Relaxed structures: GeBiSb3Te7

One point defect at a time was put into GeBiSb3Te7: Te vacancy (site 2 of 7); Te vacancy (site 3 of 7); Bi interstitial. The perfect cell has 36 atoms. Its lattice was held, and the atoms relaxed.

A neutral Te vacancy (site 2 of 7) in GeBiSb3Te7 (P3m1), 36-atom cell, relaxed in rev-vdW-DF2 (VASP):
{"group": "P31m", "cell": {"a": 7.492, "c": 23.732}, "sites": [["Bi", "1a", 0, 0, 0.0794], ["Bi", "2b", "1/3", "2/3", 0.0839], ["Ge", "3c", 0, 0.6635, 0.5021], ["Sb", "1a", 0, 0, 0.3458], ["Sb", "2b", "1/3", "2/3", 0.3466], ["Sb", "3c", 0, 0.3139, 0.9102], ["Sb", "3c", 0, 0.3323, 0.6581], ["Te", "1a", 0, 0, 0.5734], ["Te", "2b", "1/3", "2/3", 0.5724], ["Te", "2b", "1/3", "2/3", 0.8429], ["Te", "3c", 0, 0.331, 0.1585], ["Te", "3c", 0, 0.3338, 0.4304], ["Te", "3c", 0, 0.6579, 0.9933], ["Te", "3c", 0, 0.6665, 0.2736], ["Te", "3c", 0, 0.6714, 0.7302]]}

A neutral Te vacancy (site 3 of 7) in GeBiSb3Te7 (P3m1), 36-atom cell, relaxed in rev-vdW-DF2 (VASP):
{"group": "P31m", "cell": {"a": 7.492, "c": 23.732}, "sites": [["Bi", "3c", 0, 0.3334, 0.0873], ["Ge", "1a", 0, 0, 0.4948], ["Ge", "2b", "1/3", "2/3", 0.5006], ["Sb", "3c", 0, 0.3106, 0.3431], ["Sb", "3c", 0, 0.6644, 0.6546], ["Sb", "3c", 0, 0.6651, 0.9146], ["Te", "1a", 0, 0, 0.7257], ["Te", "1a", 0, 0, 0.9986], ["Te", "2b", "1/3", "2/3", 0.2766], ["Te", "2b", "1/3", "2/3", 0.7273], ["Te", "2b", "1/3", "2/3", 0.9974], ["Te", "3c", 0, 0.3337, 0.8417], ["Te", "3c", 0, 0.3356, 0.5692], ["Te", "3c", 0, 0.6627, 0.4277], ["Te", "3c", 0, 0.6707, 0.1628]]}

A neutral Bi interstitial in GeBiSb3Te7 (P3m1), 36-atom cell, relaxed in rev-vdW-DF2 (VASP):
{"group": "P31m", "cell": {"a": 7.492, "c": 23.732}, "sites": [["Bi", "1a", 0, 0, 0.0664], ["Bi", "1a", 0, 0, 0.2187], ["Bi", "2b", "1/3", "2/3", 0.0664], ["Ge", "3c", 0, 0.668, 0.5115], ["Sb", "1a", 0, 0, 0.3648], ["Sb", "2b", "1/3", "2/3", 0.3636], ["Sb", "3c", 0, 0.331, 0.9006], ["Sb", "3c", 0, 0.3322, 0.659], ["Te", "1a", 0, 0, 0.5776], ["Te", "1a", 0, 0, 0.8298], ["Te", "2b", "1/3", "2/3", 0.578], ["Te", "2b", "1/3", "2/3", 0.8303], ["Te", "3c", 0, 0.3275, 0.4421], ["Te", "3c", 0, 0.3476, 0.1454], ["Te", "3c", 0, 0.6452, 0.2884], ["Te", "3c", 0, 0.6658, 0.73], ["Te", "3c", 0, 0.669, 0.984]]}
